Relaxed structures: Hf2Ta3C5

A uniaxial stress strained Hf2Ta3C5 along [010]. Positive strain is tensile. The atoms and the rest of the lattice relaxed, so that the only stress is the imposed one.

Hf2Ta3C5 (C2/m), -1% uniaxial strain along [010], relaxed in PBE (GPAW):
{"group": "C2/m", "cell": {"a": 10.157, "b": 4.505, "c": 7.179, "beta": 134.93}, "sites": [["C", "2a", 0, 0, 0], ["C", "4i", 0.0956, 0.5, 0.3958], ["C", "4i", 0.2038, 0, 0.8074], ["Hf", "4i", 0.0999, 0, 0.4014], ["Ta", "2b", 0, 0.5, 0], ["Ta", "4i", 0.2023, 0.5, 0.8016]]}

Hf2Ta3C5 (C2/m), -2% uniaxial strain along [010], relaxed in PBE (GPAW):
{"group": "C2/m", "cell": {"a": 10.174, "b": 4.459, "c": 7.191, "beta": 134.94}, "sites": [["C", "2a", 0, 0, 0], ["C", "4i", 0.0956, 0.5, 0.3958], ["C", "4i", 0.2037, 0, 0.8072], ["Hf", "4i", 0.0998, 0, 0.4013], ["Ta", "2b", 0, 0.5, 0], ["Ta", "4i", 0.2023, 0.5, 0.8017]]}

Hf2Ta3C5 (C2/m), -3% uniaxial strain along [010], relaxed in PBE (GPAW):
{"group": "C2/m", "cell": {"a": 10.193, "b": 4.414, "c": 7.204, "beta": 134.94}, "sites": [["C", "2a", 0, 0, 0], ["C", "4i", 0.0956, 0.5, 0.3958], ["C", "4i", 0.2037, 0, 0.807], ["Hf", "4i", 0.0998, 0, 0.4012], ["Ta", "2b", 0, 0.5, 0], ["Ta", "4i", 0.2023, 0.5, 0.8017]]}

Hf2Ta3C5 (C2/m), -3% uniaxial strain along [010], other dimensions held, relaxed in PBE (GPAW):
{"group": "C2/m", "cell": {"a": 10.143, "b": 4.414, "c": 7.169, "beta": 134.94}, "sites": [["C", "2a", 0, 0, 0], ["C", "4i", 0.0957, 0.5, 0.3959], ["C", "4i", 0.2037, 0, 0.807], ["Hf", "4i", 0.0998, 0, 0.4013], ["Ta", "2b", 0, 0.5, 0], ["Ta", "4i", 0.2022, 0.5, 0.8015]]}
